Crystal record: Zr2ZnIn (P4/mmm)

The starting structure is a calculated one from the Alexandria database (agm001139277).

How was it computed?
r2SCAN: meta-GGA DFT (our DFT code), gave the structure
HSE06: hybrid DFT (our DFT code), at the r2SCAN geometry
PBEsol: plane-wave DFT (our DFT code), relaxed for itself
PET-MAD-S 1.6: machine-learned potential, relaxed for itself

Computing times, on virtual CPUs of a shared Intel Xeon server
Method | k-points | One run
r2SCAN (our DFT code) | 12×12×5 | 51 s on 1 CPU
r2SCAN (VASP) | 12×12×5 | not given
PBEsol (our DFT code) | 12×12×5 | 29 s on 1 CPU
MS-PBEl (VASP) | 12×12×5 | not given
r2SCAN+D3(BJ) (our DFT code) | 12×12×5 | 34 s on 1 CPU
HSE06 (our DFT code) | 11×11×5 | 61 s on 4 CPUs
PET-MAD-S 1.6 | n/a | under 1 s on 1 CPU
One run is the wall time to compute the 4-atom cell from scratch, at fixed geometry with those k-points, plus any analysis of its bands, orbitals and charges, which differs between methods.

The Fermi velocity is from interpolated bands, which at times puts it 10 to 20% too low. HSE06 tends to make a metal's bands too wide and its moments too large, so a GGA is often nearer to measurement. The density of states is a broadened average over interpolated bands, and can be 20% or more from the value at the Fermi level itself.

What does the calculation predict?
Property | r2SCAN | HSE06 | PBEsol | PET-MAD-S 1.6
Formation energy (eV/atom) | −0.352 | n/a | −0.331 | −0.364
Volume per atom (Å³) | 20.09 | n/a | 19.46 | 20.11
Bulk modulus (GPa) | n/a | n/a | 107 | 91
Density of states at E_F (states/eV per atom) | 0.86 | 0.76 | 0.84 | n/a
Shear modulus (GPa) | n/a | n/a | 46 | 30
Debye temperature from elasticity (K) | n/a | n/a | 302 | 244
Highest phonon at Γ (cm⁻¹) | n/a | n/a | 204 | 194
Mean Fermi velocity (10⁵ m/s) | 2.8 | 3.2 | 3.0 | n/a

It has no band gap in r2SCAN, and the states at the Fermi level are mainly Zr d. It has none in HSE06 either.

What is known of its stability?
At 0 K, PBEsol finds no imaginary vibration at the zone centre.

Where are the atoms?
The crystal is tetragonal (P4/mmm). Its primitive cell in fractional coordinates:
a, b, c = 3.081, 3.081, 8.467 Å; α, β, γ = 90°, 90°, 90°
Zn 0.5 0.5 0
Zr 0 0 0.2268
Zr 0 0 0.7732
In 0.5 0.5 0.5